YTiFe2Co2 (Imm2)

YTiFe2Co2 was derived from YHfFe2Co2 (Imm2; itself made from YFe2 by substitution) by replacing Hf by Ti.

Structure relaxed by PBE in the program VASP. Relaxed separately: the machine-learned potential MACE-MPA-0.

Computing times, on virtual CPUs of a shared server
Method | k-points | One run
PBE (VASP) | 11×11×11 | 3.2 min on 12 CPUs
MACE-MPA-0 | n/a | under 1 s on 1 CPU
One run is the wall time to compute the 6-atom cell from scratch, at fixed geometry with those k-points, plus any analysis of its bands, orbitals and charges, which differs between methods.

The spins were started parallel, and another order may lie lower.

Property | Method and value
Formation energy (eV/atom) | MACE-MPA-0 gives −0.178
Volume per atom (Å³) | MACE-MPA-0 gives 14.35
Bulk modulus (GPa) | MACE-MPA-0 gives 124

At 0 K, MACE-MPA-0 finds no imaginary vibration in a supercell of 48 atoms.

data_YTiFe2Co2
_symmetry_space_group_name_H-M 'Imm2'
_symmetry_Int_Tables_number 44
_cell_length_a 4.869
_cell_length_b 5.098
_cell_length_c 6.89
_cell_angle_alpha 90
_cell_angle_beta 90
_cell_angle_gamma 90
loop_
_atom_site_label
_atom_site_fract_x
_atom_site_fract_y
_atom_site_fract_z
Fe1 0.2483 0 0.121
Co1 0 0.2495 0.874
Y1 0 0 0.5012
Ti1 0 0.5 0.2589